Relaxed structures: WMoSe4

Superlattices of WMoSe4 and WMoS4 were built with (0001) interfaces. Each has n planes of Se and then n of S, and n was varied. Each stands free: its atoms and lattice relaxed, so the two kinds of layer share one in-plane lattice. The two pure crystals are given unstrained, in the same structure.

WMoSe2S2 (P3m1), 2 + 2 superlattice, relaxed in PBE+D3(BJ) (VASP):
{"group": "P3m1", "cell": {"a": 3.214, "c": 12.44}, "sites": [["Mo", "1a", 0, 0, 0.5098], ["S", "1a", 0, 0, 0.8663], ["S", "1c", "2/3", "1/3", 0.6328], ["Se", "1a", 0, 0, 0.1286], ["Se", "1c", "2/3", "1/3", 0.3724], ["W", "1c", "2/3", "1/3", 0.9902]]}

WMoSe2S2 (P-6m2), 4 + 4 superlattice, relaxed in PBE+D3(BJ) (VASP):
{"group": "P-6m2", "cell": {"a": 3.213, "c": 24.884}, "sites": [["Mo", "2i", "2/3", "1/3", 0.2591], ["S", "2h", "1/3", "2/3", 0.3206], ["S", "2i", "2/3", "1/3", 0.4375], ["Se", "2h", "1/3", "2/3", 0.1904], ["Se", "2i", "2/3", "1/3", 0.0688], ["W", "1c", "1/3", "2/3", 0], ["W", "1d", "1/3", "2/3", 0.5]]}
